Computed properties of Ca2Mg3La (P4/mmm)

The starting structure is a calculated one from the Alexandria database (agm003439382).

We optimised the atoms and lattice with plane-wave r2SCAN in our DFT code, keeping the symmetry. For comparison we relaxed it with PBEsol (our DFT code).

Computing times, on virtual CPUs of a shared AMD EPYC server
Method | k-points | One run
r2SCAN (our DFT code) | 9×9×3 | 32 s on 1 CPU
PBEsol (our DFT code) | 9×9×3 | 18 s on 1 CPU
SCAN+rVV10 (VASP) | 9×9×3 | not given
r2SCAN+rVV10 (VASP) | 9×9×3 | not given
HSE06 (our DFT code) | 7×7×3 | 76 s on 2 CPUs
HSEsol+SOC (our DFT code) | 7×7×3 | 3.8 min on 8 CPUs
One run is the wall time to compute the 6-atom cell from scratch, at fixed geometry with those k-points, plus any analysis of its bands, orbitals and charges, which differs between methods.

The plasma energy is the unscreened one, from the bands' slopes on the Fermi surface, which was sampled on a fine grid of its own, and not on the k-mesh. It is not the plasmon's energy, which is shifted by transitions between bands. Among metals that have been measured, Drude fits to optical data mostly come within 10% of such values for simple and noble metals. They are up to about 40% lower for transition metals and their compounds, and lower still for strongly correlated ones. The mean over directions is a root mean square. The product ρλ of resistivity and mean free path follows from the Fermi surface alone, which was sampled on a fine grid of its own, and not on the k-mesh. It assumes one mean free path λ for all electrons, and gives neither ρ nor λ by itself. The smaller it is, the less resistivity a thin film's or wire's surfaces add. As a guide to real films it is rough: among metals that have been measured, fits to resistivity against thickness match it for some, and are larger for most, at times tenfold. The mean over directions is a harmonic one, and can be far from the value in any one direction: here the values in the basal plane and along c differ by a factor of up to 1.7.

Property | Method and value
Formation energy (eV/atom) | r2SCAN gives −0.088, PBEsol gives −0.082
Volume per atom (Å³) | r2SCAN gives 31.49, PBEsol gives 30.15
Drude plasma energy (mean over directions), in eV | r2SCAN gives 3.35, PBEsol gives 3.01
Resistivity times mean free path, ρλ (mean over directions), in 10⁻¹⁶ Ω m² | r2SCAN gives 18.4, PBEsol gives 18.3

It has no band gap in r2SCAN. It has none in HSE06 or HSEsol+SOC either.

At 0 K, PBEsol finds no imaginary vibration in a supercell of 192 atoms.

The crystal is tetragonal (P4/mmm). Its primitive cell in fractional coordinates:
a, b, c = 3.88, 3.88, 12.55 Å; α, β, γ = 90°, 90°, 90°
Mg 0.5 0.5 0.5
Mg 0.5 0.5 0.1708
Mg 0.5 0.5 0.8292
Ca 0 0 0.3347
Ca 0 0 0.6653
La 0 0 0